Relaxed structures: SnO2

A uniaxial stress strained SnO2 along [001]. Positive strain is tensile. The atoms and the rest of the lattice relaxed, so that the only stress is the imposed one.

SnO2 (P42/mnm), -3% uniaxial strain along [001], other dimensions held, relaxed in PBEsol (VASP):
{"group": "P4_2/mnm", "cell": {"a": 4.773, "c": 3.12}, "sites": [["O", "4f", 0.1953, 0.8047, 0.5], ["Sn", "2a", 0, 0, 0]]}
